Relaxed structures: La2YScO6

In La2YScO6, one La atom in 6 (site 2 of 2) was replaced by Ti, Sr or Ba. All runs used one cell of 30 atoms, in which the atoms and the lattice relaxed.

La2YScO6 (R3), relaxed in r2SCAN (VASP):
{"group": "R3", "cell": {"a": 5.937, "c": 14.888}, "sites": [["La", "3a", 0, 0, 0.6367], ["La", "3a", 0, 0, 0.867], ["O", "9b", 0.0049, 0.6442, 0.4167], ["O", "9b", 0.0082, 0.2723, 0.2466], ["Sc", "3a", 0, 0, 0.1456], ["Y", "3a", 0, 0, 0.3609]]}

La2YScO6 (R3), relaxed in PBEsol (VASP):
{"group": "R3", "cell": {"a": 5.9, "c": 14.746}, "sites": [["La", "3a", 0, 0, 0.1329], ["La", "3a", 0, 0, 0.3634], ["O", "9b", 0.0292, 0.6892, 0.9167], ["O", "9b", 0.0696, 0.395, 0.4201], ["Sc", "3a", 0, 0, 0.8547], ["Y", "3a", 0, 0, 0.6388]]}

La2YScO6 (R3), relaxed in HSE06 (VASP):
{"group": "R3", "cell": {"a": 5.912, "c": 14.956}, "sites": [["La", "3a", 0, 0, 0.1345], ["La", "3a", 0, 0, 0.3628], ["O", "9b", 0.0269, 0.6883, 0.9164], ["O", "9b", 0.0685, 0.3938, 0.4199], ["Sc", "3a", 0, 0, 0.854], ["Y", "3a", 0, 0, 0.6398]]}

Ti substituting for La (site 2 of 2) in La2YScO6 (R3), 1 in 6, spin-polarized, relaxed in r2SCAN (VASP):
30
Lattice="-2.9191 5.056 0 2.9191 5.056 0 0 0 -14.6274" pbc="T T T"
Y 0 3.371 -14.287
O 1.018 5.143 -13.382
O -1.893 6.659 -13.382
O 0.875 8.422 -13.382
Sc 0 0 -12.393
La 0 6.741 -11.593
O -1.373 5.063 -10.901
O 2.14 6.391 -10.901
O -0.767 8.77 -10.901
La 0 3.371 -10.111
Y 0 0 -9.112
O 1.044 1.903 -8.446
O -1.793 3.201 -8.446
O 0.749 5.008 -8.446
Sc 0 6.741 -7.617
La 0 3.371 -6.534
O -1.124 5.469 -6.105
O 1.664 6.404 -6.105
O -0.54 8.351 -6.105
Ti 0 0 -5.23
Y 0 6.741 -4.526
O 0.682 1.655 -3.932
O -1.827 3.638 -3.932
O 1.145 4.82 -3.932
Sc 0 3.371 -2.884
La 0 0 -2.165
O -0.9 2.053 -1.433
O 1.591 3.25 -1.433
O -0.691 4.808 -1.433
La 0 6.741 -0.361

Ti substituting for La (site 2 of 2) in La2YScO6 (R3), 1 in 6, spin-polarized, relaxed in PBEsol (VASP):
30
Lattice="-2.8997 5.0224 0 2.8997 5.0224 0 0 0 -14.4939" pbc="T T T"
Y 0 3.348 -14.158
O 1.009 5.115 -13.259
O -1.874 6.614 -13.259
O 0.866 8.361 -13.259
Sc 0 0 -12.277
La 0 6.697 -11.495
O -1.367 5.037 -10.79
O 2.121 6.342 -10.79
O -0.754 8.711 -10.79
La 0 3.348 -10.018
Y 0 0 -9.013
O 1.029 1.901 -8.359
O -1.768 3.181 -8.359
O 0.739 4.963 -8.359
Sc 0 6.697 -7.553
La 0 3.348 -6.473
O -1.124 5.437 -6.054
O 1.653 6.353 -6.054
O -0.529 8.3 -6.054
Ti 0 0 -5.176
Y 0 6.697 -4.484
O 0.672 1.638 -3.91
O -1.817 3.622 -3.91
O 1.145 4.785 -3.91
Sc 0 3.348 -2.865
La 0 0 -2.152
O -0.895 2.043 -1.424
O 1.578 3.226 -1.424
O -0.683 4.776 -1.424
La 0 6.697 -0.361

Sr substituting for La (site 2 of 2) in La2YScO6 (R3), 1 in 6, spin-polarized, relaxed in r2SCAN (VASP):
30
Lattice="-2.9655 5.1363 0 2.9655 5.1363 0 0 0 -14.9431" pbc="T T T"
Y 0 3.424 -14.508
O 1.03 5.29 -13.681
O -1.865 6.735 -13.681
O 0.834 8.52 -13.681
Sc 0 0 -12.776
La 0 6.848 -11.968
O -0.752 1.398 -11.266
O 2.13 3.786 -11.266
O -1.379 5.088 -11.266
La 0 3.424 -10.404
Y 0 0 -9.552
O 1.034 1.855 -8.742
O -1.876 3.314 -8.742
O 0.842 5.104 -8.742
Sc 0 6.848 -7.815
La 0 3.424 -6.946
O -0.765 5.492 -6.321
O 1.558 6.864 -6.321
O -0.792 8.189 -6.321
Sr 0 0 -5.412
Y 0 6.848 -4.578
O 0.881 1.726 -3.687
O -1.911 3.51 -3.687
O 1.03 5.036 -3.687
Sc 0 3.424 -2.787
La 0 0 -2.076
O -0.802 2.048 -1.251
O 1.593 3.418 -1.251
O -0.791 4.807 -1.251
La 0 6.848 -0.477

Sr substituting for La (site 2 of 2) in La2YScO6 (R3), 1 in 6, spin-polarized, relaxed in PBEsol (VASP):
30
Lattice="-2.9462 5.103 0 2.9462 5.103 0 0 0 -14.8056" pbc="T T T"
Y 0 3.402 -14.367
O 1.019 5.267 -13.557
O -1.84 6.69 -13.557
O 0.821 8.455 -13.557
Sc 0 0 -12.666
La 0 6.804 -11.858
O -0.744 1.387 -11.165
O 2.117 3.765 -11.165
O -1.373 5.054 -11.165
La 0 3.402 -10.308
Y 0 0 -9.462
O 1.022 1.85 -8.664
O -1.855 3.293 -8.664
O 0.833 5.063 -8.664
Sc 0 6.804 -7.744
La 0 3.402 -6.886
O -0.758 5.455 -6.262
O 1.547 6.822 -6.262
O -0.789 8.135 -6.262
Sr 0 0 -5.371
Y 0 6.804 -4.535
O 0.874 1.707 -3.647
O -1.905 3.493 -3.647
O 1.031 5.006 -3.647
Sc 0 3.402 -2.765
La 0 0 -2.057
O -0.792 2.036 -1.235
O 1.579 3.4 -1.235
O -0.787 4.771 -1.235
La 0 6.804 -0.477

Ba substituting for La (site 2 of 2) in La2YScO6 (R3), 1 in 6, spin-polarized, relaxed in r2SCAN (VASP):
30
Lattice="-2.9805 5.1623 0 2.9805 5.1623 0 0 0 -15.0206" pbc="T T T"
Y 0 3.442 -14.575
O 1.038 5.326 -13.757
O -1.868 6.763 -13.757
O 0.83 8.561 -13.757
Sc 0 0 -12.879
La 0 6.883 -12.071
O -0.744 1.425 -11.353
O 2.118 3.806 -11.353
O -1.374 5.094 -11.353
La 0 3.442 -10.494
Y 0 0 -9.68
O 1.037 1.818 -8.784
O -1.925 3.355 -8.784
O 0.887 5.152 -8.784
Sc 0 6.883 -7.842
La 0 3.442 -7.088
O -0.581 5.485 -6.311
O 1.501 7.079 -6.311
O -0.92 8.085 -6.311
Ba 0 0 -5.627
Y 0 6.883 -4.529
O 0.917 1.74 -3.628
O -1.932 3.498 -3.628
O 1.015 5.086 -3.628
Sc 0 3.442 -2.751
La 0 0 -2.088
O -0.795 2.055 -1.227
O 1.599 3.446 -1.227
O -0.804 4.824 -1.227
La 0 6.883 -0.503

Ba substituting for La (site 2 of 2) in La2YScO6 (R3), 1 in 6, spin-polarized, relaxed in PBEsol (VASP):
30
Lattice="-2.9607 5.1281 0 2.9607 5.1281 0 0 0 -14.8749" pbc="T T T"
Y 0 3.419 -14.425
O 1.024 5.3 -13.626
O -1.844 6.719 -13.626
O 0.819 8.493 -13.626
Sc 0 0 -12.76
La 0 6.837 -11.947
O -0.736 1.413 -11.247
O 2.105 3.784 -11.247
O -1.369 5.059 -11.247
La 0 3.419 -10.388
Y 0 0 -9.582
O 1.027 1.817 -8.705
O -1.901 3.33 -8.705
O 0.873 5.109 -8.705
Sc 0 6.837 -7.766
La 0 3.419 -7.017
O -0.585 5.449 -6.248
O 1.494 7.025 -6.248
O -0.91 8.038 -6.248
Ba 0 0 -5.566
Y 0 6.837 -4.486
O 0.905 1.72 -3.592
O -1.924 3.484 -3.592
O 1.019 5.052 -3.592
Sc 0 3.419 -2.731
La 0 0 -2.066
O -0.786 2.042 -1.211
O 1.585 3.426 -1.211
O -0.799 4.788 -1.211
La 0 6.837 -0.498

Ba substituting for La (site 2 of 2) in La2YScO6 (R3), 1 in 6, spin-polarized, relaxed in HSE06 (VASP):
30
Lattice="-2.9648 5.1353 0 2.9648 5.1353 0 0 0 -15.1378" pbc="T T T"
Y 0 3.424 -14.721
O 1.032 5.282 -13.846
O -1.871 6.736 -13.846
O 0.839 8.523 -13.846
Sc 0 0 -12.965
La 0 6.847 -12.197
O -0.755 1.412 -11.418
O 2.12 3.775 -11.418
O -1.365 5.084 -11.418
La 0 3.424 -10.601
Y 0 0 -9.764
O 1.027 1.819 -8.844
O -1.903 3.337 -8.844
O 0.876 5.115 -8.844
Sc 0 6.847 -7.936
La 0 3.424 -7.184
O -0.567 5.467 -6.374
O 1.478 7.046 -6.374
O -0.912 8.028 -6.374
Ba 0 0 -5.626
Y 0 6.847 -4.538
O 0.915 1.732 -3.664
O -1.922 3.477 -3.664
O 1.007 5.062 -3.664
Sc 0 3.424 -2.769
La 0 0 -2.113
O -0.801 2.038 -1.242
O 1.6 3.422 -1.242
O -0.799 4.81 -1.242
La 0 6.847 -0.489
